Relaxed structures: Ga3Al2N4P

In Ga3Al2N4P, one Ga atom in 9 (next to 4 N) was replaced by Ge, Sn or Pb. All runs used one cell of 30 atoms, in which the atoms and the lattice relaxed.

Ga3Al2N4P (Cm), relaxed in r2SCAN (VASP):
{"group": "Cm", "cell": {"a": 5.649, "b": 3.261, "c": 13.711, "beta": 97.87}, "sites": [["Al", "2a", 0.1054, 0.5, 0.8146], ["Al", "2a", 0.4988, 0.5, 0.9965], ["Ga", "2a", 0.2107, 0, 0.6285], ["Ga", "2a", 0.29, 0.5, 0.372], ["Ga", "2a", 0.3935, 0, 0.183], ["N", "2a", 0.0595, 0.5, 0.6754], ["N", "2a", 0.2422, 0.5, 0.2291], ["N", "2a", 0.3459, 0, 0.0381], ["N", "2a", 0.4527, 0.5, 0.8568], ["P", "2a", 0.1513, 0, 0.4559]]}

Ga3Al2N4P (Cm), relaxed in PBEsol (VASP):
{"group": "Cm", "cell": {"a": 5.629, "b": 3.25, "c": 13.744, "beta": 97.88}, "sites": [["Al", "2a", 0.0011, 0, 0.0034], ["Al", "2a", 0.3952, 0, 0.1851], ["Ga", "2a", 0.1056, 0.5, 0.8175], ["Ga", "2a", 0.2095, 0, 0.6294], ["Ga", "2a", 0.2907, 0.5, 0.3708], ["N", "2a", 0.0479, 0, 0.1432], ["N", "2a", 0.1538, 0.5, 0.9615], ["N", "2a", 0.2568, 0, 0.7713], ["N", "2a", 0.442, 0, 0.3247], ["P", "2a", 0.3474, 0.5, 0.5431]]}

Ga3Al2N4P (Cm), relaxed in SOGGA (VASP):
{"group": "Cm", "cell": {"a": 5.607, "b": 3.237, "c": 13.733, "beta": 97.81}, "sites": [["Al", "2a", 0.1052, 0.5, 0.815], ["Al", "2a", 0.4989, 0.5, 0.9966], ["Ga", "2a", 0.2101, 0, 0.6297], ["Ga", "2a", 0.2897, 0.5, 0.3698], ["Ga", "2a", 0.394, 0, 0.1822], ["N", "2a", 0.0587, 0.5, 0.6754], ["N", "2a", 0.2427, 0.5, 0.2284], ["N", "2a", 0.3462, 0, 0.0386], ["N", "2a", 0.4524, 0.5, 0.8569], ["P", "2a", 0.1522, 0, 0.4575]]}

Ge substituting for Ga (next to 4 N) in Ga3Al2N4P (Cm), 1 in 9, relaxed in r2SCAN (VASP):
30
Lattice="0.0003 5.6647 -0.0003 4.9063 2.8326 -0.0006 -1.6342 -0.9435 -13.5816" pbc="T T T"
Al -0.019 1.877 -13.528
Al -1.616 4.709 -13.528
Al 1.636 4.743 -13.529
N 0.006 1.891 -11.646
N 3.268 1.892 -11.646
N 1.637 4.716 -11.646
Al 1.637 0.945 -11.061
Al 0.001 3.777 -11.061
Al 3.273 3.778 -11.062
N 0.003 3.779 -9.179
N 3.275 3.779 -9.18
N 1.639 6.61 -9.18
Ga 0.004 0.002 -8.532
Ga 1.639 2.835 -8.534
Ga 3.275 5.667 -8.533
P 1.634 2.832 -6.193
P 0.005 5.664 -6.192
P 3.273 5.669 -6.192
Ga -0.002 1.887 -5.072
Ga 3.272 1.894 -5.073
Ga 1.641 4.719 -5.073
N -0.054 1.857 -3.086
N 3.269 1.948 -3.086
N 1.686 4.689 -3.086
Ga 1.633 0.943 -2.479
Ga -0.002 3.775 -2.479
Ge 3.269 3.776 -2.476
N 3.269 3.776 -0.561
N 1.634 0.943 -0.513
N -0.001 3.776 -0.513

Ge substituting for Ga (next to 4 N) in Ga3Al2N4P (Cm), 1 in 9, relaxed in PBEsol (VASP):
30
Lattice="-0.0001 5.6403 -0.0003 4.8845 2.82 -0.0006 -1.6268 -0.9392 -13.6275" pbc="T T T"
Al -0.017 1.87 -13.575
Al -1.608 4.69 -13.575
Al 1.629 4.723 -13.575
N 0.006 1.883 -11.684
N 3.254 1.883 -11.685
N 1.629 4.696 -11.685
Al 0.001 3.761 -11.103
Al 3.258 3.761 -11.106
Al 1.629 6.58 -11.104
N 0.001 3.761 -9.209
N 3.258 3.761 -9.212
N 1.63 6.581 -9.21
Ga 0.001 0.001 -8.575
Ga 1.63 2.821 -8.577
Ga 3.258 5.64 -8.576
P 1.627 2.819 -6.231
P 0.001 5.639 -6.23
P 3.256 5.642 -6.23
Ga -0.001 1.879 -5.067
Ga 3.256 1.881 -5.067
Ga 1.629 4.699 -5.067
N -0.05 1.851 -3.092
N 3.256 1.938 -3.092
N 1.679 4.671 -3.092
Ga 1.628 0.94 -2.478
Ga 0 3.76 -2.478
Ge 3.257 3.76 -2.471
N 3.256 3.76 -0.561
N 1.628 0.94 -0.52
N 0 3.76 -0.52

Ge substituting for Ga (next to 4 N) in Ga3Al2N4P (Cm), 1 in 9, relaxed in SOGGA (VASP):
30
Lattice="-0.0001 5.6114 -0.001 4.8595 2.8056 -0.002 -1.6156 -0.9328 -13.6331" pbc="T T T"
Al -0.014 1.863 -13.58
Al -1.597 4.668 -13.58
Al 1.624 4.7 -13.581
N 0.009 1.876 -11.692
N 3.241 1.875 -11.693
N 1.624 4.675 -11.693
Al 0.004 3.744 -11.112
Al 3.246 3.744 -11.116
Al 1.625 6.549 -11.113
N 1.626 0.938 -9.217
N 0.005 3.745 -9.217
N 3.246 3.744 -9.224
Ga 0.005 0.004 -8.586
Ga 1.627 2.81 -8.588
Ga 3.246 5.613 -8.588
P -0.004 -0.001 -6.244
P 1.619 2.805 -6.246
P 3.237 5.609 -6.246
Ga 0 1.871 -5.055
Ga 1.615 4.676 -5.055
Ga 3.237 7.478 -5.056
N -0.053 1.84 -3.087
N 3.24 1.932 -3.088
N 1.673 4.645 -3.088
Ga 1.62 0.935 -2.475
Ga 0 3.741 -2.475
Ge 3.24 3.741 -2.461
N 3.24 3.741 -0.56
N 1.62 0.935 -0.524
N 0 3.741 -0.524

Sn substituting for Ga (next to 4 N) in Ga3Al2N4P (Cm), 1 in 9, relaxed in r2SCAN (VASP):
30
Lattice="0.0004 5.7072 0.0002 4.9432 2.8539 0.0003 -1.6484 -0.9517 -13.6304" pbc="T T T"
Al -0.008 1.898 -13.555
Al 1.648 4.764 -13.555
Al 3.303 7.606 -13.555
N 0.001 1.903 -11.664
N 3.292 1.904 -11.663
N 1.648 4.753 -11.663
Al 1.647 0.951 -11.093
Al 0 3.804 -11.093
Al 3.295 3.804 -11.09
N 1.646 0.95 -9.208
N -0.002 3.804 -9.208
N 3.295 3.804 -9.203
Ga 1.644 2.852 -8.571
Ga 0.001 5.705 -8.571
Ga 3.294 5.709 -8.57
P -0.013 0.007 -6.229
P 1.658 2.86 -6.228
P 3.295 5.693 -6.228
Ga 0.015 1.911 -5.095
Ga 1.632 4.765 -5.096
Ga 3.295 7.591 -5.096
N 0.18 2.006 -3.136
N 1.47 4.86 -3.138
N 3.297 7.404 -3.138
Sn 3.297 3.806 -2.677
Ga 0.001 3.806 -2.445
Ga 1.65 6.659 -2.445
N 1.648 0.951 -0.478
N 0.001 3.805 -0.478
N 3.296 3.805 -0.504

Sn substituting for Ga (next to 4 N) in Ga3Al2N4P (Cm), 1 in 9, relaxed in PBEsol (VASP):
30
Lattice="0 5.6801 0 4.9192 2.8401 -0.0001 -1.6396 -0.9466 -13.6704" pbc="T T T"
Al -0.002 1.892 -13.603
Al 1.64 4.735 -13.603
Al 3.281 7.573 -13.603
N 0.004 1.896 -11.701
N 3.275 1.897 -11.701
N 1.641 4.728 -11.701
Al -0.001 3.787 -11.138
Al 3.28 3.787 -11.131
Al 1.64 6.626 -11.138
N -0.001 3.787 -9.242
N 3.281 3.787 -9.231
N 1.64 6.626 -9.242
Ga 1.635 2.838 -8.616
Ga 0.004 5.678 -8.613
Ga 3.279 5.685 -8.613
P -0.007 0.004 -6.263
P 1.647 2.844 -6.266
P 3.28 5.672 -6.263
Ga 0.007 1.897 -5.07
Ga 1.635 4.736 -5.069
Ga 3.279 7.568 -5.069
N 0.206 2.012 -3.129
N 1.434 4.852 -3.128
N 3.279 7.336 -3.128
Sn 3.279 3.787 -2.724
Ga 1.64 0.946 -2.425
Ga 0 3.787 -2.425
N 1.64 0.946 -0.471
N 0 3.787 -0.471
N 3.279 3.787 -0.529

Sn substituting for Ga (next to 4 N) in Ga3Al2N4P (Cm), 1 in 9, relaxed in SOGGA (VASP):
30
Lattice="0 5.6501 -0.0001 4.8932 2.8251 -0.0003 -1.6304 -0.9413 -13.673" pbc="T T T"
Al 0.001 1.884 -13.608
Al 3.261 1.886 -13.609
Al 1.632 4.706 -13.609
N 0.006 1.887 -11.707
N 3.256 1.889 -11.707
N 1.633 4.7 -11.707
Al -0.001 3.768 -11.147
Al 3.264 3.768 -11.137
Al 1.631 6.59 -11.147
N -0.001 3.768 -9.252
N 1.631 6.59 -9.252
N 3.264 3.768 -9.235
Ga 1.625 2.821 -8.628
Ga 0.006 5.647 -8.623
Ga 3.262 5.657 -8.623
P 1.629 2.824 -6.281
P 0.005 5.648 -6.276
P 3.263 5.655 -6.277
Ga -0.008 1.879 -5.048
Ga 3.262 1.897 -5.048
Ga 1.643 4.702 -5.048
N 0.215 2.007 -3.114
N 1.416 4.832 -3.114
N 3.262 7.286 -3.114
Sn 3.262 3.767 -2.75
Ga 1.631 0.941 -2.407
Ga 0 3.767 -2.407
N 3.262 3.766 -0.55
N 0 3.767 -0.463
N 1.631 6.591 -0.463

Pb substituting for Ga (next to 4 N) in Ga3Al2N4P (Cm), 1 in 9, relaxed in r2SCAN (VASP):
30
Lattice="-0.0003 5.7218 0.0001 4.9548 2.8607 0.0001 -1.6519 -0.9537 -13.7001" pbc="T T T"
Al -0.001 1.907 -13.603
Al 1.65 4.771 -13.602
Al 3.305 7.627 -13.602
N -0.011 1.901 -11.693
N 1.649 4.783 -11.693
N 3.314 7.619 -11.693
Al 3.299 3.812 -11.156
Al 1.651 0.957 -11.145
Al 0.002 3.812 -11.145
N 3.298 3.812 -9.265
N 1.65 0.955 -9.241
N 0 3.812 -9.241
Ga -0.011 0.004 -8.638
Ga 1.657 2.864 -8.631
Ga 3.301 5.71 -8.638
P -0.057 0.033 -6.282
P 1.709 2.894 -6.278
P 3.304 5.656 -6.282
Ga 0.08 1.953 -5.099
Ga 1.571 4.816 -5.1
Ga 3.304 7.536 -5.1
N 0.365 2.118 -3.235
N 1.289 4.98 -3.236
N 3.305 7.209 -3.236
Pb 3.305 3.815 -2.688
Ga 1.654 0.954 -2.477
Ga 0.002 3.816 -2.477
N 1.652 0.954 -0.482
N 0.001 3.815 -0.482
N 3.305 3.815 -0.334

Pb substituting for Ga (next to 4 N) in Ga3Al2N4P (Cm), 1 in 9, relaxed in PBEsol (VASP):
30
Lattice="-0.0002 5.7098 0 4.9444 2.8547 0.0001 -1.6483 -0.9516 -13.6957" pbc="T T T"
Al 0 1.903 -13.608
Al 1.647 4.761 -13.608
Al 3.299 7.611 -13.608
N -0.009 1.898 -11.692
N 1.646 4.771 -11.692
N 3.307 7.605 -11.692
Al 3.292 3.804 -11.159
Al 1.648 0.956 -11.147
Al 0.004 3.804 -11.147
N 3.294 3.805 -9.26
N 1.648 0.954 -9.234
N 0.002 3.805 -9.234
Ga -0.008 0.005 -8.64
Ga 1.656 2.859 -8.633
Ga 3.296 5.7 -8.64
P -0.067 0.038 -6.283
P 1.714 2.893 -6.278
P 3.296 5.633 -6.283
Ga 0.086 1.953 -5.079
Ga 1.56 4.81 -5.079
Ga 3.297 7.511 -5.079
N 0.373 2.118 -3.223
N 1.273 4.974 -3.223
N 3.296 7.18 -3.223
Pb 3.296 3.806 -2.71
Ga 1.648 0.952 -2.465
Ga 0 3.806 -2.465
N 1.648 0.952 -0.482
N 0.001 3.806 -0.482
N 3.298 3.807 -0.356

Pb substituting for Ga (next to 4 N) in Ga3Al2N4P (Cm), 1 in 9, relaxed in SOGGA (VASP):
30
Lattice="-0.0002 5.6934 0 4.9304 2.8465 0 -1.6434 -0.9488 -13.6579" pbc="T T T"
Al 0.001 1.898 -13.576
Al 1.643 4.746 -13.576
Al 3.288 7.589 -13.576
N -0.006 1.895 -11.662
N 1.642 4.755 -11.662
N 3.295 7.584 -11.662
Al 1.644 0.953 -11.119
Al 0.003 3.794 -11.119
Al 3.284 3.794 -11.131
N 1.644 0.951 -9.208
N 0.002 3.795 -9.208
N 3.285 3.795 -9.234
Ga -0.008 0.005 -8.618
Ga 1.652 2.851 -8.612
Ga 3.287 5.684 -8.618
P -0.071 0.04 -6.267
P 1.714 2.888 -6.263
P 3.286 5.612 -6.267
Ga 0.09 1.95 -5.054
Ga 1.552 4.798 -5.053
Ga 3.287 7.485 -5.053
N 0.383 2.119 -3.205
N 1.258 4.966 -3.204
N 3.286 7.147 -3.204
Pb 3.287 3.795 -2.731
Ga 1.643 0.949 -2.447
Ga 0 3.795 -2.447
N 1.643 0.95 -0.476
N 0 3.795 -0.476
N 3.288 3.796 -0.381
